MgSiSbAs (P-4)

This crystal was built from MgSiAs2 (I-42d) by making a 2 + 2 superlattice of As and Sb (001) planes.

We optimised the atoms and lattice with plane-wave HSE06 in our DFT code, keeping the symmetry. We then ran TPSS (VASP) on the result. For comparison we relaxed it with r2SCAN (our DFT code) and the machine-learned potential PET-OMat-S.

Computing times, on virtual CPUs of a shared AMD EPYC server
Method | k-points | One run
HSE06 (our DFT code) | 4×4×2 | 3 min on 4 CPUs
r2SCAN (our DFT code) | 4×4×2 | 86 s on 1 CPU
TPSS (VASP) | 4×4×2 | not given
MVS (VASP) | 4×4×2 | not given
RS-DDH (our DFT code) | 2×2×1 | 73 s on 1 CPU
PET-OMat-S | n/a | under 1 s on 1 CPU
One run is the wall time to compute the 16-atom cell from scratch, at fixed geometry with those k-points, plus any analysis of its bands, orbitals and charges, which differs between methods. One run of RS-DDH (our DFT code) leaves out the run for its permittivity.

Spin-orbit coupling is left out of the properties listed below, though the crystal holds Sb.

{"space_group": "P-4 (No. 81)", "abc_angstrom": [6.172, 6.172, 11.112], "angles": [90, 90, 90], "sites": [["Mg", "2g", 0, 0.5, 0.2122], ["Mg", "1a", 0, 0, 0], ["Mg", "1d", 0.5, 0.5, 0.5], ["Si", "2g", 0.5, 0, 0.2321], ["Si", "1c", 0.5, 0.5, 0], ["Si", "1b", 0, 0, 0.5], ["Sb", "4h", 0.2276, 0.2434, 0.6385], ["As", "4h", 0.2963, 0.2444, 0.1112]]}

Property | Method and value
Band gap (eV) | HSE06 gives 1.52, r2SCAN gives 1.26, TPSS gives 1.01
Formation energy (eV/atom) | HSE06 gives −0.242, r2SCAN gives −0.251, PET-OMat-S gives −0.143
Volume per atom (Å³) | HSE06 gives 26.46, r2SCAN gives 26.53, PET-OMat-S gives 27.20
Bulk modulus (GPa) | PET-OMat-S gives 46
Harmonic-mean electron mass (m_e) | HSE06 gives 0.481, r2SCAN gives 0.517, TPSS gives 0.485
Harmonic-mean hole mass (m_e) | HSE06 gives 0.22, r2SCAN gives 0.23, TPSS gives 0.21

In HSE06 the gap is direct in this ordered cell. Local-orbital LDA in the program CP2K disagrees on the harmonic-mean electron mass, giving 0.134 m_e.

At 0 K, PET-OMat-S finds no imaginary vibration in a supercell of 64 atoms.